Relaxed structures: NiBi

In NiBi, every Ni atom was replaced by Cu, Rh, Pd or Pt. Each began in the structure of NiBi, and the atoms and the lattice relaxed within its symmetry.

NiBi (P63/mmc), relaxed in PBE (GPAW):
{"group": "P6_3/mmc", "cell": {"a": 4.17, "c": 5.25}, "sites": [["Bi", "2c", "1/3", "2/3", 0.25], ["Ni", "2a", 0, 0, 0]]}

RhBi (P63/mmc), held on the lattice of NiBi, relaxed in PBE (GPAW):
{"group": "P6_3/mmc", "cell": {"a": 4.17, "c": 5.25}, "sites": [["Bi", "2c", "1/3", "2/3", 0.25], ["Rh", "2a", 0, 0, 0]]}
